Relaxed structures: Pd4GeSi

One point defect at a time was put into Pd4GeSi: Si vacancy (site 1 of 2); Ge-on-Si antisite (site 2 of 2); Ge vacancy (9-fold site). The perfect cell has 36 atoms. Its lattice was held, and the atoms relaxed.

A neutral Si vacancy (site 1 of 2) in Pd4GeSi (P-6), 36-atom cell, relaxed in PBEsol (VASP):
{"group": "P3", "cell": {"a": 6.563, "c": 13.834}, "sites": [["Ge", "1a", 0, 0, 0.2538], ["Ge", "1a", 0, 0, 0.7492], ["Ge", "1c", "2/3", "1/3", 0.1237], ["Ge", "1c", "2/3", "1/3", 0.3746], ["Ge", "1c", "2/3", "1/3", 0.6288], ["Ge", "1c", "2/3", "1/3", 0.8731], ["Pd", "3d", 0.0006, 0.264, 0.6211], ["Pd", "3d", 0.002, 0.6088, 0.5012], ["Pd", "3d", 0.0093, 0.607, 0.2484], ["Pd", "3d", 0.0095, 0.2739, 0.3783], ["Pd", "3d", 0.0269, 0.618, 0.0007], ["Pd", "3d", 0.0351, 0.6169, 0.7494], ["Pd", "3d", 0.2636, 0.0012, 0.1231], ["Pd", "3d", 0.2665, 0.006, 0.878], ["Si", "1a", 0, 0, 0.0007], ["Si", "1a", 0, 0, 0.4964], ["Si", "1b", "1/3", "2/3", 0.1354], ["Si", "1b", "1/3", "2/3", 0.6101], ["Si", "1b", "1/3", "2/3", 0.8768]]}

A neutral Ge-on-Si antisite (site 2 of 2) in Pd4GeSi (P-6), 36-atom cell, relaxed in PBEsol (VASP):
{"group": "P-6", "cell": {"a": 6.563, "c": 13.834}, "sites": [["Ge", "1e", "2/3", "1/3", 0], ["Ge", "2h", "1/3", "2/3", 0.1254], ["Ge", "2h", "1/3", "2/3", 0.3739], ["Ge", "2i", "2/3", "1/3", 0.2511], ["Pd", "3j", 0.0504, 0.742, 0], ["Pd", "3k", 0.0492, 0.7353, 0.5], ["Pd", "6l", 0.0503, 0.7433, 0.2519], ["Pd", "6l", 0.3988, 0.0627, 0.1257], ["Pd", "6l", 0.4026, 0.0664, 0.3785], ["Si", "1f", "2/3", "1/3", 0.5], ["Si", "2g", 0, 0, 0.1257], ["Si", "2g", 0, 0, 0.3777]]}

A neutral Ge vacancy (9-fold site) in Pd4GeSi (P-6), 36-atom cell, relaxed in PBEsol (VASP):
{"group": "P-6", "cell": {"a": 6.563, "c": 13.834}, "sites": [["Ge", "1b", 0, 0, 0.5], ["Ge", "2i", "2/3", "1/3", 0.1172], ["Ge", "2i", "2/3", "1/3", 0.3725], ["Pd", "3j", 0.0286, 0.6167, 0], ["Pd", "3k", 0.0353, 0.6173, 0.5], ["Pd", "6l", 0.0309, 0.62, 0.244], ["Pd", "6l", 0.2598, 0.0092, 0.1172], ["Pd", "6l", 0.265, 0.0063, 0.3694], ["Si", "2g", 0, 0, 0.2412], ["Si", "2h", "1/3", "2/3", 0.1196], ["Si", "2h", "1/3", "2/3", 0.3708]]}
